Relaxed structures: GeTe

In GeTe, one Ge atom in 27 was replaced by C or Bi. All runs used one cell of 54 atoms, in which the atoms and the lattice relaxed.

C substituting for Ge in GeTe (R3m), 1 in 27, relaxed in r2SCAN:
{"group": "R3m", "cell": {"a": 12.485, "c": 33.128}, "sites": [["C", "3a", 0, 0, 0.9849], ["Ge", "3a", 0, 0, 0.3336], ["Ge", "3a", 0, 0, 0.6676], ["Ge", "9b", 0.1081, 0.5541, 0.4435], ["Ge", "9b", 0.1104, 0.5552, 0.7778], ["Ge", "9b", 0.111, 0.5555, 0.1118], ["Ge", "9b", 0.2212, 0.1106, 0.8887], ["Ge", "9b", 0.2213, 0.4425, 0.8909], ["Ge", "9b", 0.2214, 0.4427, 0.2224], ["Ge", "18c", 0.0076, 0.3379, 0.6675], ["Te", "3a", 0, 0, 0.1821], ["Te", "3a", 0, 0, 0.5121], ["Te", "3a", 0, 0, 0.845], ["Te", "9b", 0.0981, 0.1961, 0.9579], ["Te", "9b", 0.1095, 0.5548, 0.9576], ["Te", "9b", 0.111, 0.5555, 0.2901], ["Te", "9b", 0.2211, 0.1106, 0.0668], ["Te", "9b", 0.2214, 0.4429, 0.4], ["Te", "9b", 0.2221, 0.111, 0.4015], ["Te", "18c", 0.0016, 0.3345, 0.8454]]}

C substituting for Ge in GeTe (R3m), 1 in 27, relaxed in PBEsol:
{"group": "R3m", "cell": {"a": 12.411, "c": 31.354}, "sites": [["C", "3a", 0, 0, 0.0155], ["Ge", "3a", 0, 0, 0.331], ["Ge", "3a", 0, 0, 0.6641], ["Ge", "9b", 0.1085, 0.5542, 0.4404], ["Ge", "9b", 0.1095, 0.5548, 0.1085], ["Ge", "9b", 0.1102, 0.2204, 0.1097], ["Ge", "9b", 0.2196, 0.4391, 0.8878], ["Ge", "9b", 0.2219, 0.4438, 0.5531], ["Ge", "9b", 0.2219, 0.111, 0.5528], ["Ge", "18c", 0.0029, 0.3393, 0.6635], ["Te", "3a", 0, 0, 0.1577], ["Te", "3a", 0, 0, 0.4897], ["Te", "3a", 0, 0, 0.8202], ["Te", "9b", 0.1095, 0.2191, 0.935], ["Te", "9b", 0.1096, 0.5548, 0.9352], ["Te", "9b", 0.1108, 0.5554, 0.2676], ["Te", "9b", 0.1965, 0.0982, 0.0431], ["Te", "9b", 0.2215, 0.4429, 0.3779], ["Te", "9b", 0.2221, 0.4441, 0.0458], ["Te", "18c", 0.0005, 0.3325, 0.8234]]}

Bi substituting for Ge in GeTe (R3m), 1 in 27, relaxed in r2SCAN:
{"group": "R3m", "cell": {"a": 12.613, "c": 33.181}, "sites": [["Bi", "3a", 0, 0, 0.0019], ["Ge", "3a", 0, 0, 0.3341], ["Ge", "3a", 0, 0, 0.6662], ["Ge", "9b", 0.1087, 0.2175, 0.7788], ["Ge", "9b", 0.1105, 0.5552, 0.7791], ["Ge", "9b", 0.1108, 0.2216, 0.4443], ["Ge", "9b", 0.2214, 0.1107, 0.5558], ["Ge", "9b", 0.2215, 0.4431, 0.5553], ["Ge", "9b", 0.2222, 0.1111, 0.2211], ["Ge", "18c", 0.0006, 0.3367, 0.9999], ["Te", "3a", 0, 0, 0.1774], ["Te", "3a", 0, 0, 0.5123], ["Te", "3a", 0, 0, 0.8449], ["Te", "9b", 0.0969, 0.5484, 0.621], ["Te", "9b", 0.1108, 0.2216, 0.2899], ["Te", "9b", 0.111, 0.5555, 0.2897], ["Te", "9b", 0.2215, 0.4429, 0.7362], ["Te", "9b", 0.2217, 0.1108, 0.7347], ["Te", "9b", 0.2222, 0.4444, 0.0678], ["Te", "18c", 0.0003, 0.3328, 0.5121]]}

Bi substituting for Ge in GeTe (R3m), 1 in 27, relaxed in PBEsol:
{"group": "R3m", "cell": {"a": 12.557, "c": 31.07}, "sites": [["Bi", "3a", 0, 0, 0.0037], ["Ge", "3a", 0, 0, 0.3358], ["Ge", "3a", 0, 0, 0.6696], ["Ge", "9b", 0.1079, 0.2158, 0.7824], ["Ge", "9b", 0.1086, 0.5543, 0.7808], ["Ge", "9b", 0.1107, 0.2215, 0.447], ["Ge", "9b", 0.2192, 0.1096, 0.2233], ["Ge", "9b", 0.2205, 0.441, 0.5586], ["Ge", "9b", 0.2213, 0.1106, 0.5585], ["Ge", "18c", 0.0001, 0.336, 0.0028], ["Te", "3a", 0, 0, 0.1739], ["Te", "3a", 0, 0, 0.5095], ["Te", "3a", 0, 0, 0.8441], ["Te", "9b", 0.0988, 0.5494, 0.6181], ["Te", "9b", 0.1109, 0.2219, 0.2869], ["Te", "9b", 0.111, 0.2221, 0.6207], ["Te", "9b", 0.2189, 0.4379, 0.7336], ["Te", "9b", 0.2215, 0.1108, 0.3981], ["Te", "9b", 0.2218, 0.1109, 0.732], ["Te", "18c", 0.0009, 0.334, 0.176]]}
